Relaxed structures: ScIn2AlGaN5

In ScIn2AlGaN5, every In atom was replaced by Y or Bi. Each began in the structure of ScIn2AlGaN5, and the atoms and the lattice relaxed within its symmetry.

ScIn2AlGaN5 (Cm), relaxed in r2SCAN (our DFT code):
{"group": "Cm", "cell": {"a": 11.03, "b": 3.34, "c": 8.267, "beta": 119.05}, "sites": [["Al", "2a", 0.4065, 0, 0.6007], ["Ga", "2a", 0.1953, 0, 0.7949], ["In", "2a", 0.1093, 0.5, 0.4166], ["In", "2a", 0.4891, 0.5, 0.9797], ["N", "2a", 0.0984, 0.5, 0.1503], ["N", "2a", 0.2273, 0, 0.5809], ["N", "2a", 0.2795, 0.5, 0.935], ["N", "2a", 0.3979, 0, 0.3668], ["N", "2a", 0.4963, 0.5, 0.7219], ["Sc", "2a", 0.3004, 0.5, 0.2034]]}

ScIn2AlGaN5 (Cm), relaxed in SOGGA (VASP):
{"group": "Cm", "cell": {"a": 10.986, "b": 3.33, "c": 8.239, "beta": 119.07}, "sites": [["Al", "2a", 0.0934, 0.5, 0.3991], ["Ga", "2a", 0.3047, 0.5, 0.2049], ["In", "2a", 0.0109, 0, 0.0202], ["In", "2a", 0.3907, 0, 0.5837], ["N", "2a", 0.0036, 0, 0.2776], ["N", "2a", 0.1023, 0.5, 0.6341], ["N", "2a", 0.2207, 0, 0.065], ["N", "2a", 0.2732, 0.5, 0.419], ["N", "2a", 0.4012, 0, 0.8497], ["Sc", "2a", 0.1992, 0, 0.7968]]}

ScIn2AlGaN5 (Cm), relaxed in r2SCAN+D3(BJ)-ATM+SOC (our DFT code):
{"group": "Cm", "cell": {"a": 11.003, "b": 3.332, "c": 8.249, "beta": 119.04}, "sites": [["Al", "2a", 0.4066, 0, 0.6008], ["Ga", "2a", 0.1953, 0, 0.7949], ["In", "2a", 0.1093, 0.5, 0.4166], ["In", "2a", 0.489, 0.5, 0.9796], ["N", "2a", 0.0984, 0.5, 0.1503], ["N", "2a", 0.2274, 0, 0.581], ["N", "2a", 0.2794, 0.5, 0.9349], ["N", "2a", 0.3979, 0, 0.3668], ["N", "2a", 0.4963, 0.5, 0.7218], ["Sc", "2a", 0.3004, 0.5, 0.2034]]}

ScY2AlGaN5 (Cm), relaxed in r2SCAN (our DFT code):
{"group": "Cm", "cell": {"a": 11.671, "b": 3.451, "c": 8.431, "beta": 124.61}, "sites": [["Al", "2a", 0.0839, 0.5, 0.4065], ["Ga", "2a", 0.3046, 0.5, 0.1921], ["N", "2a", 0.1038, 0.5, 0.6442], ["N", "2a", 0.2302, 0, 0.0577], ["N", "2a", 0.24, 0.5, 0.3784], ["N", "2a", 0.4112, 0, 0.8553], ["N", "2a", 0.4996, 0.5, 0.2979], ["Sc", "2a", 0.2115, 0, 0.7978], ["Y", "2a", 0.0335, 0, 0.0511], ["Y", "2a", 0.3817, 0, 0.569]]}

ScY2AlGaN5 (Cm), relaxed in PBEsol (our DFT code):
{"group": "Cm", "cell": {"a": 11.679, "b": 3.454, "c": 8.406, "beta": 125.68}, "sites": [["Al", "2a", 0.4161, 0, 0.5935], ["Ga", "2a", 0.195, 0, 0.8083], ["N", "2a", 0.0889, 0.5, 0.1437], ["N", "2a", 0.2604, 0, 0.6237], ["N", "2a", 0.2702, 0.5, 0.9433], ["N", "2a", 0.3979, 0, 0.355], ["N", "2a", 0.4987, 0.5, 0.7021], ["Sc", "2a", 0.289, 0.5, 0.2029], ["Y", "2a", 0.1188, 0.5, 0.4302], ["Y", "2a", 0.465, 0.5, 0.9474]]}

ScY2AlGaN5 (Cm), relaxed in SOGGA (VASP):
{"group": "Cm", "cell": {"a": 11.691, "b": 3.459, "c": 8.393, "beta": 126.36}, "sites": [["Al", "2a", 0.4167, 0, 0.5939], ["Ga", "2a", 0.1944, 0, 0.8082], ["N", "2a", 0.0884, 0.5, 0.1432], ["N", "2a", 0.2624, 0, 0.6271], ["N", "2a", 0.269, 0.5, 0.9419], ["N", "2a", 0.3993, 0, 0.3553], ["N", "2a", 0.4977, 0.5, 0.7012], ["Sc", "2a", 0.289, 0.5, 0.2032], ["Y", "2a", 0.1198, 0.5, 0.4309], ["Y", "2a", 0.4632, 0.5, 0.9451]]}

ScY2AlGaN5 (Cm), relaxed in r2SCAN+D3(BJ)-ATM+SOC (our DFT code):
{"group": "Cm", "cell": {"a": 11.657, "b": 3.447, "c": 8.41, "beta": 124.86}, "sites": [["Al", "2a", 0.0837, 0.5, 0.4065], ["Ga", "2a", 0.3047, 0.5, 0.1919], ["N", "2a", 0.1035, 0.5, 0.6444], ["N", "2a", 0.2305, 0, 0.0578], ["N", "2a", 0.2391, 0.5, 0.3768], ["N", "2a", 0.4114, 0, 0.8554], ["N", "2a", 0.4999, 0.5, 0.2985], ["Sc", "2a", 0.2116, 0, 0.7977], ["Y", "2a", 0.0343, 0, 0.0521], ["Y", "2a", 0.3815, 0, 0.5688]]}

ScY2AlGaN5 (Cm), relaxed in HSE06 (our DFT code):
{"group": "Cm", "cell": {"a": 11.655, "b": 3.45, "c": 8.42, "beta": 124.73}, "sites": [["Al", "2a", 0.084, 0.5, 0.4062], ["Ga", "2a", 0.3046, 0.5, 0.1919], ["N", "2a", 0.1034, 0.5, 0.644], ["N", "2a", 0.2295, 0, 0.057], ["N", "2a", 0.2413, 0.5, 0.3796], ["N", "2a", 0.411, 0, 0.8557], ["N", "2a", 0.4998, 0.5, 0.2972], ["Sc", "2a", 0.2112, 0, 0.7975], ["Y", "2a", 0.0335, 0, 0.051], ["Y", "2a", 0.3817, 0, 0.5699]]}

ScBi2AlGaN5 (Cm), relaxed in PBEsol (our DFT code):
{"group": "Cm", "cell": {"a": 11.724, "b": 3.337, "c": 8.626, "beta": 119.92}, "sites": [["Al", "2a", 0.0809, 0.5, 0.4103], ["Bi", "2a", 0.0259, 0, 0.0402], ["Bi", "2a", 0.3841, 0, 0.5604], ["Ga", "2a", 0.2993, 0.5, 0.1951], ["N", "2a", 0.1339, 0.5, 0.6543], ["N", "2a", 0.2284, 0, 0.0543], ["N", "2a", 0.233, 0.5, 0.3762], ["N", "2a", 0.4117, 0, 0.8436], ["N", "2a", 0.4868, 0.5, 0.3146], ["Sc", "2a", 0.2161, 0, 0.8011]]}

ScBi2AlGaN5 (Cm), relaxed in SOGGA (VASP):
{"group": "Cm", "cell": {"a": 11.673, "b": 3.327, "c": 8.602, "beta": 119.84}, "sites": [["Al", "2a", 0.0806, 0.5, 0.4096], ["Bi", "2a", 0.0268, 0, 0.0428], ["Bi", "2a", 0.3854, 0, 0.5609], ["Ga", "2a", 0.2986, 0.5, 0.1949], ["N", "2a", 0.1329, 0.5, 0.6538], ["N", "2a", 0.2284, 0, 0.0543], ["N", "2a", 0.2315, 0.5, 0.3732], ["N", "2a", 0.413, 0, 0.844], ["N", "2a", 0.486, 0.5, 0.3151], ["Sc", "2a", 0.2167, 0, 0.8014]]}

ScBi2AlGaN5 (Cm), relaxed in r2SCAN+D3(BJ)-ATM+SOC (our DFT code):
{"group": "Cm", "cell": {"a": 11.71, "b": 3.32, "c": 8.709, "beta": 119.59}, "sites": [["Al", "2a", 0.0794, 0.5, 0.4135], ["Bi", "2a", 0.0241, 0, 0.0329], ["Bi", "2a", 0.3785, 0, 0.553], ["Ga", "2a", 0.2991, 0.5, 0.196], ["N", "2a", 0.1427, 0.5, 0.6559], ["N", "2a", 0.2271, 0, 0.0554], ["N", "2a", 0.231, 0.5, 0.3764], ["N", "2a", 0.4151, 0, 0.8412], ["N", "2a", 0.4848, 0.5, 0.3239], ["Sc", "2a", 0.2183, 0, 0.8018]]}

ScBi2AlGaN5 (Cm), relaxed in HSE06 (our DFT code):
{"group": "Cm", "cell": {"a": 11.806, "b": 3.33, "c": 8.691, "beta": 120.22}, "sites": [["Al", "2a", 0.0794, 0.5, 0.4141], ["Bi", "2a", 0.0247, 0, 0.0311], ["Bi", "2a", 0.3778, 0, 0.5524], ["Ga", "2a", 0.2993, 0.5, 0.1953], ["N", "2a", 0.1422, 0.5, 0.6577], ["N", "2a", 0.2251, 0, 0.0543], ["N", "2a", 0.2329, 0.5, 0.3815], ["N", "2a", 0.4151, 0, 0.8403], ["N", "2a", 0.4847, 0.5, 0.3217], ["Sc", "2a", 0.2187, 0, 0.8016]]}

ScBi2AlGaN5 (Cm), relaxed in LDA (CP2K):
{"group": "Cm", "cell": {"a": 11.7, "b": 3.318, "c": 8.578, "beta": 120.04}, "sites": [["Al", "2a", 0.0803, 0.5, 0.4105], ["Bi", "2a", 0.0282, 0, 0.0442], ["Bi", "2a", 0.3848, 0, 0.5619], ["Ga", "2a", 0.2987, 0.5, 0.1942], ["N", "2a", 0.1364, 0.5, 0.6544], ["N", "2a", 0.2281, 0.5, 0.3694], ["N", "2a", 0.2289, 0, 0.0532], ["N", "2a", 0.412, 0, 0.8451], ["N", "2a", 0.4859, 0.5, 0.3162], ["Sc", "2a", 0.2168, 0, 0.8009]]}

ScBi2AlGaN5 (Cm), held on the lattice of ScIn2AlGaN5, relaxed in r2SCAN (our DFT code):
{"group": "Cm", "cell": {"a": 11.031, "b": 3.34, "c": 8.267, "beta": 119.05}, "sites": [["Al", "2a", 0.0792, 0.5, 0.4108], ["Bi", "2a", 0.0258, 0, 0.0472], ["Bi", "2a", 0.3861, 0, 0.5572], ["Ga", "2a", 0.2964, 0.5, 0.1901], ["N", "2a", 0.1324, 0.5, 0.6582], ["N", "2a", 0.2226, 0.5, 0.3588], ["N", "2a", 0.231, 0, 0.0545], ["N", "2a", 0.4211, 0, 0.844], ["N", "2a", 0.4879, 0.5, 0.3294], ["Sc", "2a", 0.2176, 0, 0.7996]]}

ScBi2AlGaN5 (Cm), held on the lattice of ScIn2AlGaN5, relaxed in PBEsol (our DFT code):
{"group": "Cm", "cell": {"a": 11.007, "b": 3.336, "c": 8.25, "beta": 119.08}, "sites": [["Al", "2a", 0.0789, 0.5, 0.4103], ["Bi", "2a", 0.0282, 0, 0.0531], ["Bi", "2a", 0.3875, 0, 0.5601], ["Ga", "2a", 0.296, 0.5, 0.1877], ["N", "2a", 0.1306, 0.5, 0.6583], ["N", "2a", 0.2199, 0.5, 0.3531], ["N", "2a", 0.2318, 0, 0.0526], ["N", "2a", 0.4214, 0, 0.847], ["N", "2a", 0.4878, 0.5, 0.3287], ["Sc", "2a", 0.2178, 0, 0.7991]]}

ScBi2AlGaN5 (Cm), held on the lattice of ScIn2AlGaN5, relaxed in SOGGA (VASP):
{"group": "Cm", "cell": {"a": 10.985, "b": 3.33, "c": 8.239, "beta": 119.08}, "sites": [["Al", "2a", 0.4237, 0, 0.5896], ["Bi", "2a", 0.0995, 0.5, 0.418], ["Bi", "2a", 0.4594, 0.5, 0.9229], ["Ga", "2a", 0.2037, 0, 0.8166], ["N", "2a", 0.0143, 0, 0.6666], ["N", "2a", 0.0699, 0.5, 0.1423], ["N", "2a", 0.2656, 0.5, 0.9511], ["N", "2a", 0.3174, 0, 0.7031], ["N", "2a", 0.3711, 0, 0.3409], ["Sc", "2a", 0.2753, 0.5, 0.1988]]}

ScBi2AlGaN5 (Cm), held on the lattice of ScIn2AlGaN5, relaxed in r2SCAN+D3(BJ)-ATM+SOC (our DFT code):
{"group": "Cm", "cell": {"a": 11.003, "b": 3.332, "c": 8.249, "beta": 119.05}, "sites": [["Al", "2a", 0.0747, 0.5, 0.4085], ["Bi", "2a", 0.0414, 0, 0.079], ["Bi", "2a", 0.4046, 0, 0.5892], ["Ga", "2a", 0.2959, 0.5, 0.1844], ["N", "2a", 0.1314, 0.5, 0.6572], ["N", "2a", 0.1762, 0.5, 0.2888], ["N", "2a", 0.2334, 0, 0.0489], ["N", "2a", 0.4319, 0, 0.8612], ["N", "2a", 0.4852, 0.5, 0.3312], ["Sc", "2a", 0.2254, 0, 0.8018]]}

ScBi2AlGaN5 (Cm), held on the lattice of ScIn2AlGaN5, relaxed in HSE06 (our DFT code):
{"group": "Cm", "cell": {"a": 11.017, "b": 3.338, "c": 8.247, "beta": 119.11}, "sites": [["Al", "2a", 0.0792, 0.5, 0.4121], ["Bi", "2a", 0.0244, 0, 0.0428], ["Bi", "2a", 0.3846, 0, 0.5529], ["Ga", "2a", 0.296, 0.5, 0.1903], ["N", "2a", 0.1345, 0.5, 0.6604], ["N", "2a", 0.2248, 0.5, 0.3636], ["N", "2a", 0.2291, 0, 0.0541], ["N", "2a", 0.4218, 0, 0.8418], ["N", "2a", 0.4873, 0.5, 0.3323], ["Sc", "2a", 0.2183, 0, 0.7998]]}
